Relaxed structures: GeSnN2

Hydrostatic pressure was applied to GeSnN2. The atoms and the lattice relaxed at each pressure.

GeSnN2 (R-3m), unstable to distortion according to a learned potential, relaxed in r2SCAN (our DFT code):
{"group": "R-3m", "cell": {"a": 3.289, "c": 16.574}, "sites": [["Ge", "3a", 0, 0, 0], ["N", "6c", 0, 0, 0.2385], ["Sn", "3b", 0, 0, 0.5]]}

GeSnN2 (R-3m), unstable to distortion according to a learned potential, relaxed in PBE (GPAW):
{"group": "R-3m", "cell": {"a": 3.316, "c": 16.587}, "sites": [["Ge", "3a", 0, 0, 0], ["N", "6c", 0, 0, 0.2394], ["Sn", "3b", 0, 0, 0.5]]}

GeSnN2 (R-3m), unstable to distortion according to a learned potential, relaxed in LDA (our DFT code):
{"group": "R-3m", "cell": {"a": 3.265, "c": 16.24}, "sites": [["Ge", "3a", 0, 0, 0], ["N", "6c", 0, 0, 0.2402], ["Sn", "3b", 0, 0, 0.5]]}

GeSnN2 (R-3m), at 2.5 GPa, relaxed in r2SCAN (our DFT code):
{"group": "R-3m", "cell": {"a": 3.275, "c": 16.462}, "sites": [["Ge", "3a", 0, 0, 0], ["N", "6c", 0, 0, 0.2388], ["Sn", "3b", 0, 0, 0.5]]}

GeSnN2 (R-3m), at 2.5 GPa, relaxed in PBE (GPAW):
{"group": "R-3m", "cell": {"a": 3.3, "c": 16.471}, "sites": [["Ge", "3a", 0, 0, 0], ["N", "6c", 0, 0, 0.2398], ["Sn", "3b", 0, 0, 0.5]]}

GeSnN2 (R-3m), at 2.5 GPa, relaxed in LDA (our DFT code):
{"group": "R-3m", "cell": {"a": 3.251, "c": 16.133}, "sites": [["Ge", "3a", 0, 0, 0], ["N", "6c", 0, 0, 0.2405], ["Sn", "3b", 0, 0, 0.5]]}

GeSnN2 (R-3m), at 5 GPa, relaxed in r2SCAN (our DFT code):
{"group": "R-3m", "cell": {"a": 3.262, "c": 16.36}, "sites": [["Ge", "3a", 0, 0, 0], ["N", "6c", 0, 0, 0.2392], ["Sn", "3b", 0, 0, 0.5]]}

GeSnN2 (R-3m), at 5 GPa, relaxed in PBE (GPAW):
{"group": "R-3m", "cell": {"a": 3.285, "c": 16.364}, "sites": [["Ge", "3a", 0, 0, 0], ["N", "6c", 0, 0, 0.2402], ["Sn", "3b", 0, 0, 0.5]]}

GeSnN2 (R-3m), at 5 GPa, relaxed in LDA (our DFT code):
{"group": "R-3m", "cell": {"a": 3.239, "c": 16.033}, "sites": [["Ge", "3a", 0, 0, 0], ["N", "6c", 0, 0, 0.2409], ["Sn", "3b", 0, 0, 0.5]]}

GeSnN2 (R-3m), at 7.5 GPa, relaxed in r2SCAN (our DFT code):
{"group": "R-3m", "cell": {"a": 3.249, "c": 16.264}, "sites": [["Ge", "3a", 0, 0, 0], ["N", "6c", 0, 0, 0.2395], ["Sn", "3b", 0, 0, 0.5]]}

GeSnN2 (R-3m), at 7.5 GPa, relaxed in PBE (GPAW):
{"group": "R-3m", "cell": {"a": 3.271, "c": 16.263}, "sites": [["Ge", "3a", 0, 0, 0], ["N", "6c", 0, 0, 0.2405], ["Sn", "3b", 0, 0, 0.5]]}

GeSnN2 (R-3m), at 7.5 GPa, relaxed in LDA (our DFT code):
{"group": "R-3m", "cell": {"a": 3.228, "c": 15.932}, "sites": [["Ge", "3a", 0, 0, 0], ["N", "6c", 0, 0, 0.2413], ["Sn", "3b", 0, 0, 0.5]]}
